Relaxed structures from a DFT study of interstitial Cu in ZrO2 (Pca21)

They can include metastable forms and reference structures, such as a clean host or a free molecule. Learned potentials proposed many of the starting structures, and made any amorphous part.

A periodic cell (CuO64Zr32, charge +1), relaxed in r2SCAN:
97
Lattice="10.5722 0 0 5.2861 -10.1442 0 5.2861 0 -10.1948" pbc="T T T"
O 19.913 -9.965 -8.958
O 14.632 -9.953 -8.93
O 17.295 -5.283 -8.928
O 12.023 -5.22 -8.938
O 14.652 -4.878 -8.934
O 9.348 -4.848 -8.949
O 6.707 -0.157 -8.924
O 11.945 -0.238 -8.95
O 11.41 -7.81 -8.499
O 16.532 -7.957 -8.408
O 13.951 -7.257 -8.377
O 6.006 -2.902 -8.394
O 11.279 -2.907 -8.361
O 8.623 -2.179 -8.364
O 13.934 -2.178 -8.382
O 8.669 -7.261 -8.323
Zr 18.16 -8.99 -7.68
Zr 15.7 -6.233 -7.66
Zr 10.458 -6.068 -7.674
Zr 7.763 -3.893 -7.664
Zr 13.088 -3.867 -7.658
Zr 5.151 -1.232 -7.653
Zr 10.394 -1.212 -7.667
Zr 13.097 -8.965 -7.647
Cu 10.075 -8.6 -7.458
O 9.15 -9.956 -6.401
O 14.448 -9.963 -6.375
O 6.531 -5.267 -6.383
O 11.83 -5.235 -6.372
O 9.182 -4.865 -6.39
O 14.459 -4.885 -6.381
O 11.775 -0.198 -6.384
O 6.538 -0.228 -6.341
O 7.211 -7.968 -5.845
O 12.548 -7.969 -5.815
O 15.17 -7.263 -5.834
O 9.925 -7.244 -5.801
O 7.235 -2.9 -5.832
O 12.529 -2.876 -5.821
O 4.595 -2.205 -5.841
O 9.881 -2.192 -5.818
Zr 16.014 -8.966 -5.093
Zr 8.119 -6.278 -5.132
Zr 13.41 -6.261 -5.105
Zr 5.473 -3.907 -5.109
Zr 10.759 -3.876 -5.088
Zr 8.111 -1.202 -5.108
Zr 13.402 -1.194 -5.105
Zr 10.82 -8.976 -4.996
O 9.389 -9.989 -3.824
O 14.662 -9.977 -3.825
O 6.736 -5.286 -3.838
O 12.018 -5.274 -3.829
O 9.367 -4.891 -3.838
O 14.665 -4.899 -3.83
O 6.756 -0.194 -3.799
O 12.022 -0.201 -3.843
O 6.012 -7.98 -3.27
O 8.675 -7.288 -3.319
O 13.954 -7.274 -3.283
O 6.017 -2.903 -3.281
O 11.306 -2.907 -3.268
O 3.374 -2.208 -3.286
O 8.661 -2.21 -3.278
O 11.327 -7.963 -3.228
Zr 7.798 -8.973 -2.586
Zr 5.152 -6.266 -2.564
Zr 10.421 -6.247 -2.568
Zr 7.788 -3.912 -2.573
Zr 13.085 -3.91 -2.559
Zr 5.148 -1.214 -2.55
Zr 10.429 -1.209 -2.573
Zr 13.102 -8.964 -2.53
O 9.162 -9.971 -1.287
O 14.476 -9.976 -1.289
O 6.529 -5.276 -1.282
O 11.819 -5.287 -1.283
O 3.89 -4.902 -1.282
O 9.168 -4.901 -1.287
O 1.252 -0.218 -1.298
O 6.531 -0.203 -1.284
O 7.244 -7.969 -0.773
O 9.869 -7.271 -0.75
O 12.534 -7.991 -0.687
O 4.585 -7.285 -0.741
O 1.957 -2.902 -0.726
O 7.235 -2.891 -0.741
O 4.587 -2.187 -0.724
O 9.877 -2.206 -0.737
Zr 5.492 -8.986 -0.088
Zr 10.717 -8.986 -0.051
Zr 8.107 -6.274 -0.012
Zr 13.4 -6.277 -0.01
Zr 5.478 -3.881 -0.04
Zr 10.755 -3.909 -0.033
Zr 2.808 -1.19 -0.011
Zr 8.11 -1.194 -0.027

A periodic cell (CuO64Zr32, charge +3), relaxed in r2SCAN:
97
Lattice="10.5722 0 0 5.2861 -10.1442 0 5.2861 0 -10.1948" pbc="T T T"
Zr 10.653 -8.963 -10.158
Zr 8.026 -1.293 -10.164
Cu 13.791 -8.663 -9.982
O 19.94 -9.971 -8.884
O 14.68 -9.843 -8.927
O 11.996 -5.211 -8.937
O 17.304 -5.232 -8.937
O 9.368 -4.854 -8.929
O 14.638 -4.914 -8.929
O 6.739 -0.163 -8.889
O 12.055 -0.153 -8.918
O 13.8 -7.399 -8.606
O 16.637 -7.919 -8.396
O 8.651 -7.257 -8.404
O 6.033 -2.86 -8.409
O 11.296 -2.844 -8.393
O 8.652 -2.16 -8.381
O 13.942 -2.212 -8.38
O 11.245 -7.974 -8.329
Zr 10.4 -6.26 -7.651
Zr 15.742 -6.249 -7.678
Zr 18.389 -8.946 -7.597
Zr 7.787 -3.887 -7.649
Zr 13.045 -3.867 -7.626
Zr 5.118 -1.211 -7.635
Zr 10.433 -1.189 -7.637
Zr 12.946 -8.989 -7.444
O 14.404 -10.017 -6.362
O 6.497 -5.286 -6.409
O 11.792 -5.275 -6.382
O 9.141 -4.901 -6.378
O 14.445 -4.911 -6.402
O 11.769 -0.184 -6.378
O 9.124 -9.981 -6.309
O 6.454 -0.195 -6.325
O 15.049 -7.347 -6.007
O 9.864 -2.219 -5.861
O 7.186 -7.959 -5.801
O 9.833 -7.288 -5.836
O 7.211 -2.907 -5.836
O 12.501 -2.902 -5.821
O 4.559 -2.217 -5.835
O 12.443 -7.958 -5.748
Zr 15.985 -8.968 -5.138
Zr 8.096 -6.264 -5.106
Zr 13.376 -6.235 -5.113
Zr 5.435 -3.913 -5.144
Zr 10.717 -3.908 -5.107
Zr 8.086 -1.23 -5.083
Zr 13.365 -1.226 -5.083
Zr 10.673 -8.963 -5.033
O 6.69 -5.258 -3.853
O 14.621 -4.883 -3.855
O 14.645 -9.964 -3.825
O 11.978 -5.286 -3.837
O 9.34 -4.898 -3.834
O 6.708 -0.206 -3.824
O 11.967 -0.207 -3.847
O 9.333 -9.973 -3.729
O 5.992 -7.94 -3.314
O 8.654 -7.271 -3.279
O 13.962 -7.268 -3.334
O 6 -2.876 -3.316
O 11.285 -2.886 -3.288
O 3.365 -2.193 -3.254
O 8.655 -2.185 -3.279
O 11.284 -7.982 -3.219
Zr 7.703 -8.963 -2.677
Zr 13.102 -8.982 -2.618
Zr 10.431 -6.267 -2.558
Zr 5.123 -6.237 -2.58
Zr 7.773 -3.877 -2.617
Zr 13.039 -3.909 -2.6
Zr 5.167 -1.24 -2.562
Zr 10.427 -1.184 -2.541
O 14.429 -9.949 -1.262
O 11.827 -5.267 -1.285
O 6.53 -5.22 -1.312
O 3.9 -4.837 -1.296
O 9.201 -4.792 -1.316
O 6.541 -0.193 -1.294
O 1.204 -0.117 -1.264
O 9.031 -9.788 -1.148
O 12.634 -7.915 -0.778
O 7.221 -7.829 -0.76
O 1.931 -2.9 -0.768
O 7.217 -2.877 -0.76
O 4.648 -7.228 -0.74
O 9.908 -7.21 -0.672
O 9.901 -2.164 -0.705
O 4.572 -2.099 -0.712
Zr 8.085 -5.991 -0.072
Zr 11.058 -8.891 -0.03
Zr 13.432 -6.184 -0.01
Zr 10.76 -3.886 -0.022
Zr 5.446 -3.839 -0.021
Zr 8.12 -1.215 -0.007

A periodic cell (CuO64Zr32, charge -1), relaxed in r2SCAN:
97
Lattice="10.5722 0 0 5.2861 -10.1442 0 5.2861 0 -10.1948" pbc="T T T"
Zr 18.689 -6.283 -10.185
Zr 10.753 -3.87 -10.166
Zr 16.011 -3.918 -10.183
Zr 13.288 -6.384 -10.073
O 19.939 -9.93 -8.969
O 6.696 -0.152 -8.976
O 14.632 -9.971 -8.948
O 11.594 -7.556 -8.94
O 17.317 -5.289 -8.898
O 12.065 -5.112 -8.874
O 9.377 -4.907 -8.909
O 14.677 -4.906 -8.882
O 11.985 -0.218 -8.925
O 16.591 -7.964 -8.368
O 6.011 -2.893 -8.36
O 8.631 -2.197 -8.372
O 13.955 -2.171 -8.399
O 8.73 -7.312 -8.309
O 13.987 -7.283 -8.279
O 11.284 -2.856 -8.33
Cu 10.277 -8.594 -7.779
Zr 10.381 -1.172 -7.657
Zr 12.944 -8.95 -7.588
Zr 18.241 -9.01 -7.615
Zr 15.721 -6.257 -7.63
Zr 10.49 -6.155 -7.581
Zr 7.772 -3.89 -7.644
Zr 13.121 -3.842 -7.627
Zr 5.154 -1.172 -7.625
O 14.431 -9.945 -6.383
O 6.548 -5.287 -6.354
O 9.206 -4.829 -6.368
O 11.753 -0.198 -6.379
O 9.06 -10.09 -6.349
O 11.858 -5.255 -6.33
O 14.475 -4.886 -6.347
O 6.608 -0.394 -6.302
O 7.247 -7.983 -5.801
O 15.196 -7.237 -5.781
O 7.268 -2.96 -5.781
O 12.511 -2.907 -5.805
O 4.585 -2.253 -5.826
O 9.892 -2.181 -5.788
O 12.577 -7.979 -5.749
O 9.912 -7.109 -5.662
Zr 10.761 -8.968 -5.189
Zr 15.993 -8.973 -5.108
Zr 8.125 -6.252 -5.089
Zr 13.414 -6.247 -5.073
Zr 5.487 -3.907 -5.082
Zr 10.745 -3.9 -5.07
Zr 8.114 -1.211 -5.088
Zr 13.369 -1.246 -5.067
O 9.373 -9.986 -3.857
O 11.976 -0.223 -3.862
O 14.633 -9.977 -3.834
O 6.727 -5.288 -3.778
O 12.009 -5.269 -3.792
O 9.355 -4.871 -3.781
O 14.656 -4.891 -3.796
O 6.718 -0.185 -3.808
O 5.981 -7.998 -3.288
O 8.647 -7.271 -3.287
O 13.937 -7.265 -3.274
O 6.006 -2.898 -3.256
O 11.303 -2.9 -3.262
O 11.289 -7.953 -3.238
O 3.364 -2.207 -3.24
O 8.639 -2.219 -3.234
Zr 7.814 -9.003 -2.662
Zr 13.039 -8.95 -2.564
Zr 5.147 -6.275 -2.551
Zr 5.155 -1.182 -2.569
Zr 10.397 -1.219 -2.583
Zr 10.386 -6.282 -2.519
Zr 7.778 -3.929 -2.498
Zr 13.062 -3.913 -2.518
O 9.171 -9.967 -1.309
O 14.463 -9.979 -1.315
O 1.275 -0.256 -1.344
O 6.525 -0.198 -1.27
O 6.465 -5.276 -1.215
O 11.785 -5.284 -1.247
O 3.855 -4.909 -1.248
O 9.111 -4.927 -1.218
O 7.268 -7.981 -0.948
O 4.533 -7.315 -0.804
O 12.512 -7.971 -0.701
O 9.846 -7.28 -0.672
O 1.951 -2.914 -0.693
O 7.225 -2.871 -0.708
O 4.593 -2.188 -0.718
O 9.88 -2.211 -0.732
Zr 5.548 -8.967 -0.203
Zr 10.724 -8.982 -0.012
Zr 2.824 -1.188 -0.023
Zr 8.115 -1.177 -0.025

A periodic cell (CuO64Zr32, charge -3), relaxed in r2SCAN:
97
Lattice="10.5722 0 0 5.2861 -10.1442 0 5.2861 0 -10.1948" pbc="T T T"
Zr 16.038 -8.928 -10.164
Zr 10.707 -3.853 -10.192
Zr 8.073 -1.147 -10.152
Zr 10.847 -8.995 -10.143
Zr 13.4 -6.229 -10.132
O 14.728 -10.116 -8.874
O 19.908 -9.945 -8.928
O 11.941 -5.275 -8.898
O 17.264 -5.287 -8.909
O 9.332 -4.88 -8.908
O 14.625 -4.82 -8.904
O 12.02 -0.184 -8.926
O 6.585 -0.428 -8.818
O 11.295 -2.91 -8.366
O 11.22 -7.997 -8.281
O 16.515 -7.969 -8.319
O 8.599 -7.232 -8.333
O 5.959 -2.968 -8.319
O 8.648 -2.261 -8.341
O 13.896 -2.185 -8.343
O 13.855 -7.024 -8.066
Zr 18.359 -8.969 -7.671
Zr 13.066 -8.943 -7.736
Zr 13.06 -3.932 -7.653
Zr 10.403 -6.251 -7.648
Zr 15.682 -6.221 -7.618
Zr 7.745 -3.905 -7.635
Zr 5.097 -1.211 -7.638
Zr 10.441 -1.246 -7.621
O 9.165 -9.957 -6.378
O 14.444 -9.967 -6.393
O 11.805 -5.265 -6.35
O 9.162 -4.883 -6.357
O 11.831 -0.216 -6.411
O 6.518 -5.276 -6.318
O 14.464 -4.825 -6.307
O 6.515 -0.178 -6.347
O 7.251 -7.98 -5.853
O 12.531 -7.953 -5.752
O 9.885 -7.254 -5.831
O 15.186 -7.238 -5.79
O 7.235 -2.891 -5.796
O 12.503 -2.884 -5.838
O 4.603 -2.199 -5.778
O 9.875 -2.192 -5.78
Zr 16.007 -8.988 -5.205
Zr 10.771 -8.943 -5.107
Zr 8.107 -6.271 -5.099
Zr 13.433 -6.269 -5.075
Zr 10.754 -3.904 -5.077
Zr 8.078 -1.163 -5.116
Zr 13.408 -1.21 -5.128
Zr 5.464 -3.908 -5.033
O 9.36 -9.98 -3.853
O 14.637 -9.95 -3.856
O 11.967 -0.233 -3.902
O 6.779 -5.27 -3.767
O 12.044 -5.249 -3.82
O 9.371 -4.878 -3.814
O 14.716 -4.928 -3.759
O 6.715 -0.184 -3.815
O 5.976 -7.972 -3.493
O 8.715 -7.318 -3.377
O 11.311 -7.956 -3.26
O 6.002 -2.855 -3.253
O 11.284 -2.896 -3.266
O 3.355 -2.207 -3.303
O 8.621 -2.174 -3.267
O 13.966 -7.26 -3.203
Zr 7.707 -8.965 -2.718
Zr 10.4 -1.179 -2.578
Zr 13.069 -8.961 -2.547
Zr 10.424 -6.254 -2.534
Zr 7.781 -3.868 -2.515
Zr 13.091 -3.9 -2.53
Zr 5.119 -1.158 -2.533
Zr 5.253 -6.381 -2.418
O 1.223 -0.224 -1.364
O 14.453 -9.961 -1.3
O 9.176 -9.832 -1.303
O 6.973 -7.583 -1.286
O 11.845 -5.247 -1.283
O 9.187 -4.82 -1.276
O 6.525 -0.186 -1.274
O 6.479 -5.112 -1.247
O 3.878 -4.886 -1.241
O 12.529 -7.952 -0.717
O 9.986 -7.104 -0.725
O 1.921 -2.88 -0.732
O 7.218 -2.832 -0.698
O 4.561 -2.158 -0.748
O 9.875 -2.171 -0.71
O 4.563 -7.262 -0.621
Cu 8.12 -8.673 -0.038
Zr 13.378 -6.248 -0.003
Zr 10.757 -3.88 -0.02
Zr 8.106 -1.148 -0.013

A periodic cell (CuO64Zr32, charge -2, atomic moments summing to 0.8 μB), relaxed in r2SCAN:
97
Lattice="10.5722 0 0 5.2861 -10.1442 0 5.2861 0 -10.1948" pbc="T T T"
Zr 16.086 -8.989 -10.175
Zr 18.652 -6.261 -10.189
Zr 10.69 -3.855 -10.186
Zr 8.076 -1.16 -10.159
Zr 10.843 -8.979 -10.136
Zr 13.339 -6.181 -10.14
O 14.735 -10.104 -8.886
O 19.918 -9.952 -8.928
O 11.926 -5.274 -8.879
O 17.251 -5.294 -8.907
O 9.319 -4.888 -8.904
O 14.605 -4.831 -8.905
O 12.03 -0.198 -8.931
O 6.593 -0.416 -8.83
O 11.287 -2.911 -8.366
O 8.639 -2.261 -8.354
O 11.209 -7.997 -8.286
O 16.534 -7.986 -8.347
O 8.594 -7.24 -8.332
O 5.955 -2.97 -8.323
O 13.897 -2.191 -8.341
O 13.876 -7.096 -8.155
Zr 13.036 -8.971 -7.73
Zr 18.362 -8.977 -7.666
Zr 10.386 -6.256 -7.635
Zr 15.67 -6.253 -7.636
Zr 7.737 -3.913 -7.634
Zr 13.05 -3.924 -7.639
Zr 10.431 -1.253 -7.618
Zr 5.098 -1.22 -7.637
O 9.158 -9.975 -6.379
O 14.427 -9.987 -6.397
O 9.146 -4.894 -6.351
O 11.821 -0.227 -6.412
O 6.5 -5.29 -6.325
O 11.792 -5.276 -6.342
O 14.445 -4.86 -6.319
O 6.503 -0.192 -6.35
O 7.238 -7.994 -5.851
O 12.513 -7.961 -5.769
O 9.867 -7.269 -5.828
O 15.16 -7.265 -5.817
O 7.223 -2.905 -5.799
O 12.494 -2.898 -5.828
O 4.589 -2.22 -5.781
O 9.864 -2.209 -5.785
Zr 15.99 -9.002 -5.21
Zr 10.758 -8.953 -5.109
Zr 8.088 -6.281 -5.105
Zr 13.416 -6.284 -5.069
Zr 10.74 -3.919 -5.069
Zr 8.073 -1.183 -5.115
Zr 13.399 -1.222 -5.129
Zr 5.45 -3.93 -5.043
O 9.344 -9.991 -3.858
O 14.63 -9.967 -3.854
O 11.957 -0.249 -3.896
O 6.766 -5.283 -3.767
O 12.026 -5.272 -3.804
O 9.366 -4.905 -3.804
O 14.698 -4.937 -3.764
O 6.704 -0.201 -3.818
O 16.536 -7.983 -3.499
O 8.7 -7.33 -3.375
O 11.298 -7.975 -3.255
O 6.001 -2.873 -3.258
O 11.278 -2.91 -3.255
O 3.349 -2.218 -3.291
O 8.627 -2.188 -3.265
O 13.956 -7.279 -3.21
Zr 7.691 -8.97 -2.732
Zr 13.07 -8.983 -2.556
Zr 5.114 -1.179 -2.559
Zr 10.402 -1.19 -2.571
Zr 10.399 -6.286 -2.527
Zr 7.77 -3.877 -2.518
Zr 13.077 -3.917 -2.529
Zr 5.234 -6.392 -2.422
O 14.455 -9.969 -1.298
O 9.178 -9.878 -1.313
O 6.938 -7.582 -1.294
O 11.804 -5.28 -1.265
O 9.166 -4.866 -1.271
O 1.235 -0.191 -1.344
O 6.53 -0.215 -1.279
O 6.457 -5.119 -1.241
O 3.853 -4.904 -1.239
O 4.557 -2.17 -0.753
O 12.506 -7.97 -0.719
O 9.871 -7.232 -0.708
O 1.92 -2.893 -0.722
O 7.22 -2.852 -0.693
O 9.878 -2.188 -0.717
O 4.539 -7.28 -0.624
Cu 8.156 -8.64 -0.076
Zr 10.745 -3.893 -0.009
Zr 8.118 -1.171 -0.014

A periodic cell (CuO64Zr32, atomic moments summing to 0.8 μB), relaxed in r2SCAN:
97
Lattice="10.5722 0 0 5.2861 -10.1442 0 5.2861 0 -10.1948" pbc="T T T"
Zr 13.364 -6.301 -10.171
O 19.907 -9.928 -8.956
O 14.629 -9.964 -8.938
O 17.294 -5.276 -8.924
O 12.037 -5.169 -8.931
O 14.657 -4.883 -8.921
O 9.349 -4.843 -8.95
O 6.699 -0.154 -8.94
O 11.956 -0.223 -8.941
O 11.425 -7.706 -8.653
O 16.551 -7.955 -8.403
O 13.95 -7.268 -8.361
O 6.015 -2.885 -8.389
O 11.286 -2.881 -8.363
O 8.627 -2.181 -8.366
O 13.942 -2.165 -8.386
O 8.673 -7.257 -8.336
Zr 18.198 -8.982 -7.671
Zr 15.698 -6.244 -7.656
Zr 10.454 -6.065 -7.68
Zr 7.755 -3.881 -7.655
Zr 13.098 -3.85 -7.652
Zr 10.392 -1.189 -7.668
Zr 13.027 -8.965 -7.605
Zr 5.155 -1.186 -7.64
Cu 10.199 -8.618 -7.5
O 9.127 -9.98 -6.384
O 14.463 -9.954 -6.376
O 6.532 -5.282 -6.382
O 11.832 -5.246 -6.371
O 9.188 -4.856 -6.389
O 14.462 -4.885 -6.378
O 11.783 -0.2 -6.384
O 6.6 -0.361 -6.285
O 7.214 -7.969 -5.843
O 12.562 -7.98 -5.794
O 15.176 -7.257 -5.826
O 9.91 -7.245 -5.845
O 7.26 -2.947 -5.797
O 12.524 -2.889 -5.818
O 4.59 -2.221 -5.834
O 9.89 -2.197 -5.82
Zr 16.011 -8.972 -5.104
Zr 8.129 -6.277 -5.138
Zr 13.41 -6.255 -5.102
Zr 5.481 -3.907 -5.106
Zr 10.756 -3.887 -5.088
Zr 8.133 -1.212 -5.094
Zr 13.396 -1.21 -5.099
Zr 10.821 -9.007 -5.043
O 9.383 -9.997 -3.83
O 14.66 -9.982 -3.823
O 6.736 -5.295 -3.829
O 12.017 -5.275 -3.822
O 9.369 -4.899 -3.83
O 14.662 -4.9 -3.828
O 6.755 -0.199 -3.779
O 12.012 -0.21 -3.848
O 6.006 -7.982 -3.283
O 8.678 -7.295 -3.336
O 13.952 -7.275 -3.293
O 6.011 -2.908 -3.269
O 11.305 -2.904 -3.273
O 3.372 -2.213 -3.276
O 8.666 -2.225 -3.258
O 11.322 -7.953 -3.244
Zr 7.8 -8.981 -2.611
Zr 5.148 -6.269 -2.57
Zr 10.414 -6.263 -2.556
Zr 7.784 -3.925 -2.56
Zr 13.077 -3.91 -2.551
Zr 5.149 -1.205 -2.552
Zr 10.424 -1.212 -2.568
Zr 13.082 -8.954 -2.536
O 9.156 -9.969 -1.292
O 14.463 -9.979 -1.294
O 6.508 -5.276 -1.267
O 11.804 -5.279 -1.274
O 3.88 -4.9 -1.28
O 9.144 -4.913 -1.267
O 1.251 -0.22 -1.305
O 6.52 -0.197 -1.269
O 7.246 -7.965 -0.831
O 4.555 -7.294 -0.779
O 12.516 -7.976 -0.698
O 9.858 -7.274 -0.738
O 1.953 -2.899 -0.726
O 7.232 -2.879 -0.741
O 4.585 -2.181 -0.724
O 9.877 -2.202 -0.73
Zr 5.495 -8.968 -0.113
Zr 10.708 -8.985 -0.035
Zr 13.391 -6.272 -0.01
Zr 5.477 -3.866 -0.031
Zr 10.748 -3.904 -0.014
Zr 2.806 -1.183 -0.009
Zr 8.108 -1.185 -0.021

A periodic cell (CuO64Zr32, charge +2, atomic moments summing to 0.9 μB), relaxed in r2SCAN:
97
Lattice="10.5722 0 0 5.2861 -10.1442 0 5.2861 0 -10.1948" pbc="T T T"
Zr 10.678 -8.947 -10.178
Zr 8.061 -1.273 -10.174
Cu 13.784 -8.653 -9.988
O 19.954 -9.965 -8.899
O 14.7 -9.915 -8.924
O 11.992 -5.215 -8.928
O 17.291 -5.244 -8.932
O 9.361 -4.866 -8.927
O 14.633 -4.89 -8.932
O 6.748 -0.168 -8.889
O 12.067 -0.162 -8.919
O 13.846 -7.343 -8.514
O 16.625 -7.933 -8.396
O 8.651 -7.259 -8.401
O 6.024 -2.867 -8.405
O 11.295 -2.848 -8.39
O 8.65 -2.189 -8.383
O 13.943 -2.201 -8.376
O 11.26 -7.961 -8.349
Zr 10.402 -6.257 -7.653
Zr 15.708 -6.262 -7.684
Zr 18.386 -8.946 -7.611
Zr 7.773 -3.896 -7.65
Zr 13.048 -3.863 -7.629
Zr 5.129 -1.201 -7.644
Zr 10.423 -1.183 -7.643
Zr 12.975 -8.972 -7.474
O 14.405 -10.002 -6.353
O 6.487 -5.283 -6.399
O 11.785 -5.266 -6.378
O 9.137 -4.898 -6.375
O 14.437 -4.903 -6.396
O 11.775 -0.184 -6.378
O 9.134 -9.975 -6.337
O 6.464 -0.187 -6.331
O 15.079 -7.321 -5.952
O 7.202 -7.961 -5.809
O 12.454 -7.948 -5.763
O 9.836 -7.279 -5.841
O 7.211 -2.9 -5.835
O 12.497 -2.895 -5.823
O 4.563 -2.211 -5.84
O 9.858 -2.212 -5.849
Zr 10.684 -8.959 -5.053
Zr 15.994 -8.963 -5.133
Zr 8.086 -6.258 -5.106
Zr 13.377 -6.231 -5.11
Zr 5.436 -3.903 -5.132
Zr 10.717 -3.902 -5.104
Zr 8.083 -1.222 -5.082
Zr 13.372 -1.215 -5.099
O 9.33 -9.968 -3.78
O 14.647 -9.962 -3.824
O 6.696 -5.253 -3.841
O 11.982 -5.279 -3.831
O 9.342 -4.895 -3.83
O 14.629 -4.886 -3.845
O 6.706 -0.194 -3.824
O 11.977 -0.203 -3.844
O 5.993 -7.942 -3.322
O 8.653 -7.272 -3.287
O 13.954 -7.263 -3.323
O 5.997 -2.861 -3.305
O 11.28 -2.884 -3.285
O 3.357 -2.191 -3.269
O 8.654 -2.18 -3.274
O 11.282 -7.977 -3.233
Zr 7.721 -8.966 -2.653
Zr 13.099 -8.976 -2.608
Zr 10.422 -6.269 -2.554
Zr 5.127 -6.247 -2.568
Zr 7.761 -3.868 -2.602
Zr 13.044 -3.901 -2.591
Zr 5.136 -1.205 -2.556
Zr 10.431 -1.178 -2.544
O 14.442 -9.944 -1.267
O 11.813 -5.266 -1.283
O 6.513 -5.21 -1.299
O 3.882 -4.848 -1.291
O 9.183 -4.814 -1.308
O 6.556 -0.208 -1.294
O 1.217 -0.128 -1.262
O 9.087 -9.865 -1.212
O 12.599 -7.927 -0.774
O 7.181 -7.814 -0.8
O 1.933 -2.894 -0.763
O 4.608 -7.231 -0.741
O 9.891 -7.233 -0.678
O 7.23 -2.884 -0.74
O 9.901 -2.168 -0.713
O 4.581 -2.138 -0.725
Zr 8.074 -6.025 -0.055
Zr 11.016 -8.935 -0.024
Zr 13.415 -6.202 -0.012
Zr 10.756 -3.888 -0.018
Zr 5.441 -3.848 -0.014
Zr 8.128 -1.21 -0.011
